Computed properties of LuNbAl4 (F-43m)

This crystal was derived from ScHfAl4 (F-43m) by replacing Hf by Nb, then replacing Sc by Lu.

How was it computed?
r2SCAN: meta-GGA DFT (our DFT code), gave the structure
HSE06: hybrid DFT (our DFT code), relaxed for itself
PBEsol: plane-wave DFT (our DFT code), relaxed for itself
MACE-MPA-0: machine-learned potential, relaxed for itself

Computing times, on virtual CPUs of a shared AMD EPYC server
Method | k-points | One run
r2SCAN (our DFT code) | 9×9×9 | 35 s on 1 CPU
r2SCAN (VASP) | 9×9×9 | not given
PBEsol (our DFT code) | 9×9×9 | 17 s on 1 CPU
rSCAN (GPAW) | 9×9×9 | not given
r2SCAN-L (VASP) | 9×9×9 | not given
HSE06 (our DFT code) | 9×9×9 | 41 s on 8 CPUs
r2SCANh (VASP) | 3×3×3 | not given
MACE-MPA-0 | n/a | under 1 s on 1 CPU
PBEsol+DMFT (w2dynamics) | 14×14×14 | not given
One run is the wall time to compute the 6-atom cell from scratch, at fixed geometry with those k-points, plus any analysis of its bands, orbitals and charges, which differs between methods. Semilocal runs correct the energies, forces and stresses of r2SCANh (VASP) for a coarse k-mesh, and a single run's time leaves them out. DMFT's k-points and times are for primitive cells, which can have fewer atoms, and one run covers its bands and all the iterations of its loop.

Where are the atoms?
{"space_group": "F-43m (No. 216)", "abc_angstrom": [7.455, 7.455, 7.455], "angles": [90, 90, 90], "sites": [["Al", "16e", 0.1246, 0.1246, 0.6246], ["Lu", "4a", 0, 0, 0], ["Nb", "4c", 0.25, 0.25, 0.25]]}

What does the calculation predict?
Formation energy (eV/atom): r2SCAN gives −0.464, HSE06 gives −0.453, PBEsol gives −0.392, MACE-MPA-0 gives −0.396
Volume per atom (Å³): r2SCAN gives 17.26, HSE06 gives 17.33, PBEsol gives 17.06, MACE-MPA-0 gives 17.47
Bulk modulus (GPa): HSE06 gives 116, PBEsol gives 116, MACE-MPA-0 gives 133
Shear modulus (GPa): HSE06 gives 92, PBEsol gives 90, MACE-MPA-0 gives 86
Debye temperature from elasticity (K): HSE06 gives 497, PBEsol gives 489, MACE-MPA-0 gives 482
Highest TO phonon at Γ (cm⁻¹): r2SCAN gives 500, HSE06 gives 490, PBEsol gives 500, MACE-MPA-0 gives 448

It has no band gap in r2SCAN. It has none in HSE06 either. Dynamical mean-field theory (PBEsol+DMFT in w2dynamics; U = 3 eV and J = 0.48 eV on Nb d; no 4f states) describes the paramagnet at 600 K. Such results depend on U and J. The paramagnet is a Fermi liquid. It has a mass enhancement of 1.1 and no large unscreened d moment.

What is known of its stability?
At 0 K, r2SCAN finds no imaginary vibration at the zone centre.